Relaxed structures: TiSi2

Films of TiSi2 with (100) faces were cut to different thicknesses. Each has the bulk's composition, and bare surfaces. The in-plane lattice was held at the bulk's, and all atoms relaxed.

The (100) surface of TiSi2 (Fddd), 3.6 Å film, relaxed in PBEsol (VASP):
9
Lattice="5.8983 0 0 -0.2231 5.894 0 0 0 15.381" pbc="T T F"
Ti 0 0 6.58
Si 1.923 1.764 6.609
Si 3.752 4.13 6.609
Si 4.037 1.129 7.69
Ti -0.112 2.947 7.69
Si 1.639 4.765 7.69
Si 1.148 0.958 8.772
Ti 2.838 2.947 8.801
Si 4.527 4.936 8.772

The (100) surface of TiSi2 (Fddd), 3.6 Å film, relaxed in PBE (SIESTA):
9
Lattice="5.9603 0.0013 0 -0.2241 5.9561 0 0 0 15.381" pbc="T T F"
Ti 0 0 6.576
Si 1.945 1.765 6.579
Si 3.791 4.193 6.579
Si 4.076 1.139 7.69
Ti -0.112 2.978 7.69
Si 1.66 4.818 7.69
Si 1.178 0.968 8.802
Ti 2.868 2.979 8.805
Si 4.558 4.989 8.802

The (100) surface of TiSi2 (Fddd), 4.8 Å film, relaxed in PBEsol (VASP):
12
Lattice="5.8983 0 0 -0.2231 5.894 0 0 0 16.5714" pbc="T T F"
Ti 0 0 6.558
Si 1.827 1.735 6.674
Si 3.848 4.159 6.674
Si 3.93 0.987 7.63
Si 1.745 4.907 7.63
Ti -0.112 2.947 7.766
Ti 2.838 2.947 8.806
Si 0.981 0.987 8.941
Si 4.694 4.907 8.941
Si 4.776 1.735 9.898
Si 0.899 4.159 9.898
Ti 2.949 0 10.013

The (100) surface of TiSi2 (Fddd), 4.8 Å film, relaxed in PBE (SIESTA):
12
Lattice="5.9603 0.0013 0 -0.2241 5.9561 0 0 0 16.5714" pbc="T T F"
Ti 0 0 6.544
Si 1.851 1.754 6.64
Si 3.885 4.204 6.64
Si 3.963 0.989 7.624
Si 1.773 4.968 7.624
Ti -0.112 2.978 7.756
Ti 2.868 2.979 8.815
Si 0.983 0.989 8.947
Si 4.753 4.969 8.947
Si 4.831 1.754 9.931
Si 0.905 4.203 9.931
Ti 2.98 0.001 10.027

The (100) surface of TiSi2 (Fddd), 6.0 Å film, relaxed in PBEsol (VASP):
15
Lattice="5.8983 0 0 -0.2231 5.894 0 0 0 17.7619" pbc="T T F"
Ti 0 0 6.542
Si 1.992 1.926 6.557
Si 3.683 3.968 6.557
Si 3.94 0.989 7.68
Ti -0.112 2.947 7.694
Si 1.735 4.905 7.68
Si 0.933 0.969 8.881
Ti 2.838 2.947 8.881
Si 4.742 4.925 8.881
Ti 2.949 0 10.068
Si 4.836 1.92 10.082
Si 0.839 3.975 10.082
Ti 0 0 11.22
Si 1.849 2.064 11.205
Si 3.826 3.83 11.205
